Relaxed structures: Pt5Cu3

One point defect at a time was put into Pt5Cu3: Cu vacancy; Pt vacancy (site 1 of 3); Pt vacancy (site 2 of 3). The perfect cell has 32 atoms. Its lattice was held, and the atoms relaxed.

A neutral Cu vacancy in Pt5Cu3 (R-3m), 32-atom cell, relaxed in r2SCAN:
{"group": "C2/m", "cell": {"a": 10.788, "b": 10.889, "c": 7.664, "beta": 90.76}, "sites": [["Cu", "2c", 0, 0, 0.5], ["Cu", "4e", 0.25, 0.25, 0], ["Cu", "8j", 0.1243, 0.3758, 0.2517], ["Cu", "8j", 0.1251, 0.1254, 0.25], ["Pt", "2a", 0, 0, 0], ["Pt", "2b", 0, 0.5, 0], ["Pt", "4f", 0.25, 0.25, 0.5], ["Pt", "4g", 0, 0.2505, 0], ["Pt", "4h", 0, 0.2518, 0.5], ["Pt", "4i", 0.2488, 0.5, 0.5009], ["Pt", "4i", 0.2497, 0.5, 0.9998], ["Pt", "8j", 0.124, 0.3763, 0.7475], ["Pt", "8j", 0.1252, 0.1253, 0.7495]]}

A neutral Cu vacancy in Pt5Cu3 (R-3m), 32-atom cell, relaxed in PBEsol:
{"group": "C2/m", "cell": {"a": 10.734, "b": 10.825, "c": 7.622, "beta": 90.69}, "sites": [["Cu", "2c", 0, 0, 0.5], ["Cu", "4e", 0.25, 0.25, 0], ["Cu", "8j", 0.1244, 0.3756, 0.2515], ["Cu", "8j", 0.1251, 0.1253, 0.2502], ["Pt", "2a", 0, 0, 0], ["Pt", "2b", 0, 0.5, 0], ["Pt", "4f", 0.25, 0.25, 0.5], ["Pt", "4g", 0, 0.2504, 0], ["Pt", "4h", 0, 0.2519, 0.5], ["Pt", "4i", 0.2485, 0.5, 0.5006], ["Pt", "4i", 0.2497, 0.5, 0.9997], ["Pt", "8j", 0.1239, 0.3763, 0.7474], ["Pt", "8j", 0.1252, 0.1253, 0.7495]]}

A neutral Cu vacancy in Pt5Cu3 (R-3m), 32-atom cell, relaxed in r2SCAN+SOC:
{"group": "C2/m", "cell": {"a": 10.787, "b": 10.88, "c": 7.661, "beta": 90.7}, "sites": [["Cu", "2c", 0, 0, 0.5], ["Cu", "4e", 0.25, 0.25, 0], ["Cu", "8j", 0.1243, 0.3757, 0.2518], ["Cu", "8j", 0.1251, 0.1254, 0.25], ["Pt", "2a", 0, 0, 0], ["Pt", "2b", 0, 0.5, 0], ["Pt", "4f", 0.25, 0.25, 0.5], ["Pt", "4g", 0, 0.2505, 0], ["Pt", "4h", 0, 0.2516, 0.5], ["Pt", "4i", 0.2488, 0.5, 0.5008], ["Pt", "4i", 0.2497, 0.5, 0.9998], ["Pt", "8j", 0.124, 0.3763, 0.7474], ["Pt", "8j", 0.1253, 0.1253, 0.7496]]}

A neutral Pt vacancy (site 1 of 3) in Pt5Cu3 (R-3m), 32-atom cell, relaxed in r2SCAN:
{"group": "R-3m", "cell": {"a": 10.889, "c": 13.15}, "sites": [["Cu", "18f", 0, 0.2469, 0], ["Cu", "18h", 0.0832, 0.1664, 0.6674], ["Pt", "3b", 0, 0, 0.5], ["Pt", "9d", 0, 0.5, 0.5], ["Pt", "9e", 0, 0.5, 0], ["Pt", "18g", 0, 0.2504, 0.5], ["Pt", "18h", 0.0818, 0.1635, 0.1629]]}

A neutral Pt vacancy (site 1 of 3) in Pt5Cu3 (R-3m), 32-atom cell, relaxed in PBEsol:
{"group": "R-3m", "cell": {"a": 10.825, "c": 13.09}, "sites": [["Cu", "18f", 0, 0.247, 0], ["Cu", "18h", 0.0833, 0.1665, 0.6673], ["Pt", "3b", 0, 0, 0.5], ["Pt", "9d", 0, 0.5, 0.5], ["Pt", "9e", 0, 0.5, 0], ["Pt", "18g", 0, 0.2505, 0.5], ["Pt", "18h", 0.0818, 0.1636, 0.1632]]}

A neutral Pt vacancy (site 1 of 3) in Pt5Cu3 (R-3m), 32-atom cell, relaxed in r2SCAN+SOC:
{"group": "R-3m", "cell": {"a": 10.88, "c": 13.154}, "sites": [["Cu", "18f", 0, 0.2471, 0], ["Cu", "18h", 0.0831, 0.1662, 0.6676], ["Pt", "3b", 0, 0, 0.5], ["Pt", "9d", 0, 0.5, 0.5], ["Pt", "9e", 0, 0.5, 0], ["Pt", "18g", 0, 0.2506, 0.5], ["Pt", "18h", 0.0818, 0.1636, 0.1624]]}

A neutral Pt vacancy (site 2 of 3) in Pt5Cu3 (R-3m), 32-atom cell, relaxed in r2SCAN:
{"group": "R-3m", "cell": {"a": 10.889, "c": 13.15}, "sites": [["Cu", "18f", 0, 0.251, 0], ["Cu", "18h", 0.0817, 0.1634, 0.6651], ["Pt", "3a", 0, 0, 0], ["Pt", "9d", 0, 0.5, 0.5], ["Pt", "9e", 0, 0.5, 0], ["Pt", "18g", 0, 0.2447, 0.5], ["Pt", "18h", 0.0843, 0.1686, 0.1663]]}

A neutral Pt vacancy (site 2 of 3) in Pt5Cu3 (R-3m), 32-atom cell, relaxed in PBEsol:
{"group": "R-3m", "cell": {"a": 10.825, "c": 13.09}, "sites": [["Cu", "18f", 0, 0.251, 0], ["Cu", "18h", 0.0818, 0.1636, 0.665], ["Pt", "3a", 0, 0, 0], ["Pt", "9d", 0, 0.5, 0.5], ["Pt", "9e", 0, 0.5, 0], ["Pt", "18g", 0, 0.245, 0.5], ["Pt", "18h", 0.0842, 0.1685, 0.1665]]}

A neutral Pt vacancy (site 2 of 3) in Pt5Cu3 (R-3m), 32-atom cell, relaxed in r2SCAN+SOC:
{"group": "R-3m", "cell": {"a": 10.88, "c": 13.154}, "sites": [["Cu", "18f", 0, 0.251, 0], ["Cu", "18h", 0.0818, 0.1636, 0.665], ["Pt", "3a", 0, 0, 0], ["Pt", "9d", 0, 0.5, 0.5], ["Pt", "9e", 0, 0.5, 0], ["Pt", "18g", 0, 0.2449, 0.5], ["Pt", "18h", 0.0842, 0.1684, 0.1665]]}
